Relaxed structures: In2PAs

Superlattices of In2PAs and Ga2PAs were built with (001) interfaces. Each has n planes of In and then n of Ga, and n was varied. Each stands free: its atoms and lattice relaxed, so the two kinds of layer share one in-plane lattice. The two pure crystals are given unstrained, in the same structure.

InGaPAs (Pm), 1 + 1 superlattice, relaxed in PBE (VASP):
{"group": "Pm", "cell": {"a": 5.871, "b": 4.125, "c": 8.26, "beta": 90.01}, "sites": [["As", "1a", 0.0191, 0, 0.1289], ["As", "1b", 0.4797, 0.5, 0.8719], ["Ga", "1b", 0.2425, 0.5, 0.6179], ["Ga", "1b", 0.2579, 0.5, 0.1327], ["In", "1a", 0.7414, 0, 0.3813], ["In", "1a", 0.759, 0, 0.8681], ["P", "1a", 0.0205, 0, 0.6204], ["P", "1b", 0.48, 0.5, 0.3788]]}

InGaPAs (Pm), 2 + 2 superlattice, relaxed in PBE (VASP):
{"group": "Pm", "cell": {"a": 8.26, "b": 4.125, "c": 11.742, "beta": 90.0}, "sites": [["As", "1a", 0.1282, 0, 0.5006], ["As", "1a", 0.1289, 0, 0.9999], ["As", "1b", 0.8706, 0.5, 0.7313], ["As", "1b", 0.8721, 0.5, 0.2692], ["Ga", "1a", 0.3825, 0, 0.6197], ["Ga", "1a", 0.8669, 0, 0.6119], ["Ga", "1b", 0.1324, 0.5, 0.3805], ["Ga", "1b", 0.6182, 0.5, 0.3874], ["In", "1a", 0.3807, 0, 0.1384], ["In", "1a", 0.8687, 0, 0.1295], ["In", "1b", 0.132, 0.5, 0.861], ["In", "1b", 0.6186, 0.5, 0.8707], ["P", "1a", 0.6203, 0, 0.0003], ["P", "1a", 0.6211, 0, 0.4996], ["P", "1b", 0.3785, 0.5, 0.2693], ["P", "1b", 0.3801, 0.5, 0.7305]]}

Ga2PAs (Pmn21), relaxed in PBE (VASP):
{"group": "Pmn2_1", "cell": {"a": 3.979, "b": 7.963, "c": 5.612}, "sites": [["As", "2a", 0, 0.1286, 0.0004], ["Ga", "2a", 0, 0.3821, 0.2586], ["Ga", "2a", 0, 0.8674, 0.2411], ["P", "2a", 0, 0.6207, 0.9999]]}
